Relaxed structures: Ga3As2Sb

In Ga3As2Sb, a fraction x of the As atoms was replaced by P. Every composition used one cell of 12 atoms with 4 of these sites, and the atoms and the lattice relaxed.

Ga6As3PSb2 (P1), relaxed in PBEsol (VASP):
12
Lattice="-4.0818 -0.0005 -5.7675 -4.0818 0.0004 5.7676 -2.0408 6.1185 -2.8833" pbc="T T T"
Ga -6.126 6.109 -8.507
As -4.082 2.056 -4.317
Sb -8.162 6.115 -4.333
Ga -6.175 2.15 -2.981
Sb -2.041 0.009 -1.45
As -2.043 4.036 -1.44
As -6.122 4.072 -1.444
Ga -8.166 3.969 -0.065
Ga -4.081 3.92 -0.038
Ga -4.078 0.068 0.165
P -4.082 2.067 1.443
Ga -6.07 2.14 2.782

Ga3AsPSb (P1), relaxed in PBEsol (VASP):
12
Lattice="-4.0521 -0.0011 -5.7315 -4.052 0.001 5.7314 -2.026 6.0757 -2.8646" pbc="T T T"
Ga -4.051 0.058 -5.559
P -4.052 2.048 -4.292
Ga -6.078 2.128 -2.996
Sb -6.077 0.004 -1.442
Sb -2.025 0.004 -1.442
As -6.079 4.022 -1.435
As -2.027 4.022 -1.435
Ga -8.105 3.888 -0.036
Ga -4.053 3.888 -0.036
Ga -4.051 0.059 0.173
P -4.052 2.049 1.44
Ga -6.078 2.129 2.735
